Trigonal Nb3Ru4Ga from first principles

The starting structure is a calculated one from the Alexandria database (agm005921265).

We optimised the atoms and lattice with plane-wave r2SCAN in our DFT code, keeping the symmetry. We then ran M11-L (VASP) on the result. For comparison we relaxed it with PBEsol (our DFT code) and the machine-learned potential PET-MAD-S 1.6.

Computing times, on virtual CPUs of a shared AMD EPYC server
Method | k-points | One run
r2SCAN (our DFT code) | 9×9×9 | 74 s on 1 CPU
r2SCAN (VASP) | 9×9×9 | not given
PBEsol (our DFT code) | 9×9×9 | 50 s on 1 CPU
M11-L (VASP) | 9×9×9 | not given
LAK (VASP) | 9×9×9 | not given
HISS (our DFT code) | 9×9×9 | 50 s on 12 CPUs
HSE06 (our DFT code) | 9×9×9 | 34 s on 12 CPUs
PET-MAD-S 1.6 | n/a | under 1 s on 1 CPU
One run is the wall time to compute the 8-atom cell from scratch, at fixed geometry with those k-points, plus any analysis of its bands, orbitals and charges, which differs between methods.

M11-L is a meta-GGA of the Minnesota family, with one local exchange at short range and another at long range. The density of states is a broadened average over interpolated bands, and can be 20% or more from the value at the Fermi level itself.

The crystal is trigonal (R-3m). Its primitive cell in fractional coordinates:
a, b, c = 4.385, 4.385, 7.709 Å; α, β, γ = 106.53°, 106.53°, 60°
Ga 0.5 0.5 0.5
Nb 0 0 0
Nb 0.248 0.248 0.7441
Nb 0.752 0.752 0.2559
Ru 0.1259 0.1259 0.3776
Ru 0.8741 0.8741 0.6224
Ru 0.3779 0.3779 0.1337
Ru 0.6221 0.6221 0.8663

Formation energy (eV/atom): r2SCAN gives −0.396, PBEsol gives −0.330, PET-MAD-S 1.6 gives −0.408
Bulk modulus (GPa): PBEsol gives 253, PET-MAD-S 1.6 gives 193
Density of states within 0.4 eV of E_F (states/eV per atom): r2SCAN gives 0.86, PBEsol gives 0.88, M11-L gives 0.68
Shear modulus (GPa): PBEsol gives 44, PET-MAD-S 1.6 gives 66

The hybrid HSE06 in our DFT code disagrees on the formation energy, giving −0.529 eV/atom.

At 0 K, PBEsol finds no imaginary vibration at the zone centre.